Crystal record: W2MoVS8 (Pmm2)

The starting structure is that of WS2 (P6_3/mmc), with 1/4 of the W replaced by Mo and 1/4 of the W replaced by V in one ordered arrangement.

Method
The geometry is from PBE+D3(BJ) (GPAW, 500 eV cutoff) under symmetry constraints.

Computing times, on virtual CPUs of a shared server
Method | k-points | One run
PBE+D3(BJ) (GPAW) | 10×3×6 | 2.7 min on 6 CPUs
One run is the wall time to compute the 12-atom cell from scratch, at fixed geometry with those k-points, plus any analysis of its bands, orbitals and charges, which differs between methods.

The density of states is a broadened average over interpolated bands, and can be 20% or more from the value at the Fermi level itself. The formation energy's elemental references include the S8 molecule. The k-mesh alone can make changes of about 3% in the density of states, so its trend here is hardly resolved.

Structure
{"space_group": "Pmm2 (No. 25)", "abc_angstrom": [3.151, 11.903, 5.463], "angles": [90, 90, 90], "sites": [["S", "2g", 0, 0.3729, 0.6736], ["S", "2h", 0.5, 0.1317, 0.8328], ["S", "2h", 0.5, 0.3716, 0.161], ["S", "2g", 0, 0.1318, 0.3331], ["V", "1d", 0.5, 0.5, 0.8301], ["Mo", "1c", 0.5, 0, 0.1671], ["W", "1a", 0, 0, 0.6653], ["W", "1b", 0, 0.5, 0.3366]]}

Properties
Property | PBE+D3(BJ)
Formation energy (eV/atom) | −0.983
Volume per atom (Å³) | 17.08
Density of states within 0.4 eV of E_F (states/eV per atom) | 0.24

It has no band gap in PBE+D3(BJ), and the states at the Fermi level are mainly V d and W d. The tight-binding model GFN1-xTB disagrees on the density of states within 0.4 eV of E_F, giving 0.38 states/eV per atom.